Relaxed structures: Sn2GeSi5

In Sn2GeSi5, one Ge atom in 4 was replaced by Ga or In. All runs used one cell of 32 atoms, in which the atoms and the lattice relaxed.

Ga substituting for Ge in Sn2GeSi5 (P-42m), 1 in 4, relaxed in r2SCAN (VASP):
{"group": "I-42m", "cell": {"a": 11.469, "c": 11.563}, "sites": [["Ga", "2a", 0, 0, 0], ["Ge", "2b", 0, 0, 0.5], ["Ge", "4c", 0, 0.5, 0], ["Si", "8i", 0.1257, 0.1257, 0.385], ["Si", "8i", 0.1268, 0.1268, 0.8877], ["Si", "8i", 0.2492, 0.2492, 0.4985], ["Si", "16j", 0.1265, 0.3733, 0.1137], ["Sn", "16j", 0.0014, 0.2498, 0.7507]]}

Ga substituting for Ge in Sn2GeSi5 (P-42m), 1 in 4, relaxed in PBEsol (VASP):
{"group": "I-42m", "cell": {"a": 11.445, "c": 11.534}, "sites": [["Ga", "2a", 0, 0, 0], ["Ge", "2b", 0, 0, 0.5], ["Ge", "4c", 0, 0.5, 0], ["Si", "8i", 0.1256, 0.1256, 0.3849], ["Si", "8i", 0.1266, 0.1266, 0.888], ["Si", "8i", 0.2491, 0.2491, 0.4984], ["Si", "16j", 0.1264, 0.3733, 0.1136], ["Sn", "16j", 0.0015, 0.2498, 0.7507]]}

In substituting for Ge in Sn2GeSi5 (P-42m), 1 in 4, relaxed in r2SCAN (VASP):
{"group": "I-42m", "cell": {"a": 11.536, "c": 11.588}, "sites": [["Ge", "2b", 0, 0, 0.5], ["Ge", "4c", 0, 0.5, 0], ["In", "2a", 0, 0, 0], ["Si", "8i", 0.1241, 0.1241, 0.3845], ["Si", "8i", 0.1343, 0.1343, 0.882], ["Si", "8i", 0.2464, 0.2464, 0.4983], ["Si", "16j", 0.126, 0.3737, 0.1128], ["Sn", "16j", 0.001, 0.2516, 0.7497]]}

In substituting for Ge in Sn2GeSi5 (P-42m), 1 in 4, relaxed in PBEsol (VASP):
{"group": "I-42m", "cell": {"a": 11.508, "c": 11.56}, "sites": [["Ge", "2b", 0, 0, 0.5], ["Ge", "4c", 0, 0.5, 0], ["In", "2a", 0, 0, 0], ["Si", "8i", 0.1241, 0.1241, 0.3844], ["Si", "8i", 0.134, 0.134, 0.8822], ["Si", "8i", 0.2463, 0.2463, 0.4984], ["Si", "16j", 0.126, 0.3736, 0.1127], ["Sn", "16j", 0.001, 0.2517, 0.7496]]}
